Relaxed structures: LiTaO2

In LiTaO2, every Li atom was replaced by Na or K. Each began in the structure of LiTaO2, and the atoms and the lattice relaxed within its symmetry.

LiTaO2 (P63/mmc), relaxed in LDA (VASP):
{"group": "P6_3/mmc", "cell": {"a": 2.869, "c": 10.295}, "sites": [["Li", "2a", 0, 0, 0], ["O", "4f", "1/3", "2/3", 0.6216], ["Ta", "2c", "1/3", "2/3", 0.25]]}

LiTaO2 (P63/mmc), relaxed in HSE06 (VASP):
{"group": "P6_3/mmc", "cell": {"a": 2.886, "c": 10.475}, "sites": [["Li", "2a", 0, 0, 0], ["O", "4f", "1/3", "2/3", 0.6233], ["Ta", "2c", "1/3", "2/3", 0.25]]}

NaTaO2 (P63/mmc), relaxed in LDA (VASP):
{"group": "P6_3/mmc", "cell": {"a": 2.919, "c": 11.382}, "sites": [["Na", "2a", 0, 0, 0], ["O", "4f", "1/3", "2/3", 0.6359], ["Ta", "2c", "1/3", "2/3", 0.25]]}

NaTaO2 (P63/mmc), relaxed in HSE06 (VASP):
{"group": "P6_3/mmc", "cell": {"a": 2.937, "c": 11.606}, "sites": [["Na", "2a", 0, 0, 0], ["O", "4f", "1/3", "2/3", 0.6374], ["Ta", "2c", "1/3", "2/3", 0.25]]}

KTaO2 (P63/mmc), relaxed in PBEsol (Quantum ESPRESSO):
{"group": "P6_3/mmc", "cell": {"a": 2.985, "c": 12.807}, "sites": [["K", "2a", 0, 0, 0], ["O", "4f", "1/3", "2/3", 0.6498], ["Ta", "2c", "1/3", "2/3", 0.25]]}

KTaO2 (P63/mmc), relaxed in r2SCAN (VASP):
{"group": "P6_3/mmc", "cell": {"a": 2.998, "c": 12.951}, "sites": [["K", "2a", 0, 0, 0], ["O", "4f", "1/3", "2/3", 0.6502], ["Ta", "2c", "1/3", "2/3", 0.25]]}

KTaO2 (P63/mmc), relaxed in HSE06 (VASP):
{"group": "P6_3/mmc", "cell": {"a": 2.99, "c": 12.946}, "sites": [["K", "2a", 0, 0, 0], ["O", "4f", "1/3", "2/3", 0.6508], ["Ta", "2c", "1/3", "2/3", 0.25]]}
